Computed properties of SrCu2Te2 (I4/mmm)

SrCu2Te2 was derived from SrCu2S2 (I4/mmm) by replacing S by Te.

Method
VASP relaxed the cell in HSE06, with PBE PAW potentials (Cu, Sr_sv, Te_GW), a 500 eV cutoff, Gaussian smearing of 0.02 eV, 25% exact exchange screened at 0.2 1/Å, and energies, forces and stresses corrected to twice the k-points along each axis by r2SCAN's change. That geometry also served for PBEsol+SOC (GPAW). A copy was also relaxed with r2SCAN (VASP).

Computing times, on virtual CPUs of a shared AMD EPYC server
Method | k-points | One run
HSE06 (VASP) | 4×4×4 | not given
r2SCAN (VASP) | 7×7×7 | not given
PBEsol+SOC (GPAW) | 7×7×7 | 4.1 min on 2 CPUs
r2SCAN+D4 (VASP) | 7×7×7 | not given
PBEsol0 (VASP) | 4×4×4 | not given
One run is the wall time to compute the 5-atom cell from scratch, at fixed geometry with those k-points, plus any analysis of its bands, orbitals and charges, which differs between methods. Semilocal runs correct the energies, forces and stresses of HSE06 (VASP) for a coarse k-mesh, and a single run's time leaves them out.

A machine-learned potential finds that this structure, once disturbed, distorts and gains at least 6 meV per atom. The HSE06 k-mesh is coarse, which can put its gap about 0.05 eV off.

Structure
The crystal is tetragonal (I4/mmm). Its primitive cell in JSON:
{"lattice_angstrom": [[-4.189, 0.0, 0.0], [0.0, 4.189, 0.0], [2.0945, -2.0945, -7.0984]], "species": ["Te", "Te", "Cu", "Cu", "Sr"], "fractional": [[0.6319, 0.6319, 0.2638], [0.3681, 0.3681, 0.7362], [0.75, 0.25, 0.5], [0.25, 0.75, 0.5], [0.0, 0.0, 0.0]]}

Properties
Band gap (eV): HSE06 gives 1.18, r2SCAN gives 0.70, PBEsol+SOC gives 0.23
Formation energy (eV/atom): HSE06 gives −0.820, r2SCAN gives −0.738
Volume per atom (Å³): HSE06 gives 24.91, r2SCAN gives 24.47
Harmonic-mean electron mass (m_e): r2SCAN gives 0.245

In HSE06 the valence edge is mainly Te p and Cu d. The hybrid PBEsol0 in the program VASP disagrees on the band gap, giving 1.70 eV.

Stability
At 0 K, PBEsol in the program VASP finds it unstable against strain, though optPBE-vdW in the program VASP finds no imaginary vibration at the zone centre.